Trigonal Ta2Cr3Mn from first principles

This crystal was modelled from Zr2V3Mn (R-3m) by replacing Zr by Ta, then replacing V by Cr.

Method
Structure relaxed by r2SCAN in our DFT code. Relaxed separately: the hybrid HSE06 (our DFT code) and PBEsol (our DFT code).

Computing times, on virtual CPUs of a shared Intel Xeon server
Method | k-points | One run
r2SCAN (our DFT code) | 9×9×9 | 74 s on 1 CPU
PBEsol (our DFT code) | 9×9×9 | 45 s on 1 CPU
r2SCAN+rVV10 (our DFT code) | 9×9×9 | 52 s on 1 CPU
HSEsol (our DFT code) | 7×7×7 | 64 s on 4 CPUs
HSE06 (our DFT code) | 7×7×7 | 56 s on 4 CPUs
RPA@r2SCAN (VASP) | n/a | not given
One run is the wall time to compute the 6-atom cell from scratch, at fixed geometry with those k-points, plus any analysis of its bands, orbitals and charges, which differs between methods. The RPA's time for a cell covers about twenty starts of its program, on the primitive cell and several k-meshes, which count as one run.

The properties listed below are for a state with no moment on Cr or Mn. The formation energy's elemental references include antiferromagnetic fcc Mn. HSE06 tends to make a metal's bands too wide and its moments too large, so a GGA is often nearer to measurement. The density of states is a broadened average over interpolated bands, and can be 20% or more from the value at the Fermi level itself.

Structure
{"space_group": "R-3m (No. 166, hexagonal axes)", "abc_angstrom": [4.827, 4.827, 11.993], "angles": [90, 90, 120], "sites": [["Cr", "9d", 0, 0.5, 0.5], ["Mn", "3a", 0, 0, 0], ["Ta", "6c", 0, 0, 0.3743]]}

Properties
Property | r2SCAN | HSE06 | PBEsol
Formation energy (eV/atom) | 0.065 | 0.736 | −0.147
Volume per atom (Å³) | 13.44 | 13.25 | 13.24
Bulk modulus (GPa) | n/a | n/a | 265
Density of states at E_F (states/eV per atom) | 1.23 | 0.66 | 1.37
Shear modulus (GPa) | n/a | n/a | 78
Debye temperature from elasticity (K) | n/a | n/a | 362

It has no band gap in r2SCAN, and the states at the Fermi level are mainly Cr d, Mn d and Ta d. It has none in HSEsol or HSE06 either.

Stability
At 0 K, r2SCAN finds no imaginary vibration at the zone centre. In r2SCAN it is unstable against its elements. The RPA's numerical error is about 5 meV per atom in a crystal with a clear gap and 15 in one without, or at times three times that, so it doesn't resolve smaller differences. Its formation energies count from magnetic elements whose own energies can be 0.1 to 0.2 eV per atom off. In RPA@r2SCAN (VASP), at the r2SCAN geometry, this crystal's formation energy from the elements is −0.149 eV/atom.